Relaxed structures: ScCu5

In ScCu5, every Cu atom was replaced by Mn, Ni or Zn. Each began in the structure of ScCu5, and the atoms and the lattice relaxed within its symmetry.

ScCu5 (F-43m), relaxed in HISS (our DFT code):
{"group": "F-43m", "cell": {"a": 6.9}, "sites": [["Cu", "4c", 0.25, 0.25, 0.25], ["Cu", "16e", 0.1243, 0.1243, 0.6243], ["Sc", "4a", 0, 0, 0]]}

ScMn5 (F-43m), spin-polarized, not the ground state, relaxed in PBEsol (our DFT code):
{"group": "F-43m", "cell": {"a": 6.65}, "sites": [["Mn", "4c", 0.25, 0.25, 0.25], ["Mn", "16e", 0.1242, 0.1242, 0.6242], ["Sc", "4a", 0, 0, 0]]}

ScMn5 (F-43m), spin-polarized, not the ground state, relaxed in LDA (VASP) (doubtful):
{"group": "F-43m", "cell": {"a": 6.534}, "sites": [["Mn", "4c", 0.25, 0.25, 0.25], ["Mn", "16e", 0.1256, 0.1256, 0.6256], ["Sc", "4a", 0, 0, 0]]}

ScMn5 (F-43m), spin-polarized, not the ground state, relaxed in r2SCAN-L (VASP) (doubtful):
{"group": "F-43m", "cell": {"a": 7.354}, "sites": [["Mn", "4c", 0.25, 0.25, 0.25], ["Mn", "16e", 0.1255, 0.1255, 0.6255], ["Sc", "4a", 0, 0, 0]]}

ScMn5 (F-43m), spin-polarized, not the ground state, relaxed in HSE06 (our DFT code) (doubtful):
{"group": "F-43m", "cell": {"a": 7.724}, "sites": [["Mn", "4c", 0.25, 0.25, 0.25], ["Mn", "16e", 0.1255, 0.1255, 0.6255], ["Sc", "4a", 0, 0, 0]]}

ScNi5 (F-43m), relaxed in PBEsol (our DFT code):
{"group": "F-43m", "cell": {"a": 6.587}, "sites": [["Ni", "4c", 0.25, 0.25, 0.25], ["Ni", "16e", 0.1241, 0.1241, 0.6241], ["Sc", "4a", 0, 0, 0]]}

ScNi5 (F-43m), relaxed in LDA (VASP):
{"group": "F-43m", "cell": {"a": 6.517}, "sites": [["Ni", "4c", 0.25, 0.25, 0.25], ["Ni", "16e", 0.1242, 0.1242, 0.6242], ["Sc", "4a", 0, 0, 0]]}

ScNi5 (F-43m), relaxed in r2SCAN-L (VASP):
{"group": "F-43m", "cell": {"a": 6.65}, "sites": [["Ni", "4c", 0.25, 0.25, 0.25], ["Ni", "16e", 0.1241, 0.1241, 0.6241], ["Sc", "4a", 0, 0, 0]]}

ScNi5 (F-43m), relaxed in HSE06 (our DFT code):
{"group": "F-43m", "cell": {"a": 6.622}, "sites": [["Ni", "4c", 0.25, 0.25, 0.25], ["Ni", "16e", 0.1239, 0.1239, 0.6239], ["Sc", "4a", 0, 0, 0]]}

ScZn5 (F-43m), unstable to distortion according to a learned potential, relaxed in PBEsol (our DFT code):
{"group": "F-43m", "cell": {"a": 7.175}, "sites": [["Sc", "4a", 0, 0, 0], ["Zn", "4c", 0.25, 0.25, 0.25], ["Zn", "16e", 0.1256, 0.1256, 0.6256]]}

ScZn5 (F-43m), unstable to distortion according to a learned potential, relaxed in LDA (VASP):
{"group": "F-43m", "cell": {"a": 7.087}, "sites": [["Sc", "4a", 0, 0, 0], ["Zn", "4c", 0.25, 0.25, 0.25], ["Zn", "16e", 0.1256, 0.1256, 0.6256]]}

ScZn5 (F-43m), unstable to distortion according to a learned potential, relaxed in r2SCAN-L (VASP):
{"group": "F-43m", "cell": {"a": 7.259}, "sites": [["Sc", "4a", 0, 0, 0], ["Zn", "4c", 0.25, 0.25, 0.25], ["Zn", "16e", 0.1256, 0.1256, 0.6256]]}

ScZn5 (F-43m), unstable to distortion according to a learned potential, relaxed in HISS (our DFT code):
{"group": "F-43m", "cell": {"a": 7.286}, "sites": [["Sc", "4a", 0, 0, 0], ["Zn", "4c", 0.25, 0.25, 0.25], ["Zn", "16e", 0.1258, 0.1258, 0.6258]]}

ScZn5 (F-43m), unstable to distortion according to a learned potential, relaxed in HSE06 (our DFT code):
{"group": "F-43m", "cell": {"a": 7.318}, "sites": [["Sc", "4a", 0, 0, 0], ["Zn", "4c", 0.25, 0.25, 0.25], ["Zn", "16e", 0.1258, 0.1258, 0.6258]]}

ScZn5 (F-43m), held on the lattice of ScCu5, relaxed in r2SCAN (our DFT code):
{"group": "F-43m", "cell": {"a": 6.815}, "sites": [["Sc", "4a", 0, 0, 0], ["Zn", "4c", 0.25, 0.25, 0.25], ["Zn", "16e", 0.1253, 0.1253, 0.6253]]}

ScZn5 (F-43m), held on the lattice of ScCu5, relaxed in PBEsol (our DFT code):
{"group": "F-43m", "cell": {"a": 6.779}, "sites": [["Sc", "4a", 0, 0, 0], ["Zn", "4c", 0.25, 0.25, 0.25], ["Zn", "16e", 0.1253, 0.1253, 0.6253]]}

ScZn5 (F-43m), held on the lattice of ScCu5, relaxed in LDA (VASP):
{"group": "F-43m", "cell": {"a": 6.705}, "sites": [["Sc", "4a", 0, 0, 0], ["Zn", "4c", 0.25, 0.25, 0.25], ["Zn", "16e", 0.1253, 0.1253, 0.6253]]}

ScZn5 (F-43m), held on the lattice of ScCu5, relaxed in r2SCAN-L (VASP):
{"group": "F-43m", "cell": {"a": 6.859}, "sites": [["Sc", "4a", 0, 0, 0], ["Zn", "4c", 0.25, 0.25, 0.25], ["Zn", "16e", 0.1253, 0.1253, 0.6253]]}

ScZn5 (F-43m), held on the lattice of ScCu5, relaxed in HSE06 (our DFT code):
{"group": "F-43m", "cell": {"a": 6.905}, "sites": [["Sc", "4a", 0, 0, 0], ["Zn", "4c", 0.25, 0.25, 0.25], ["Zn", "16e", 0.1254, 0.1254, 0.6254]]}
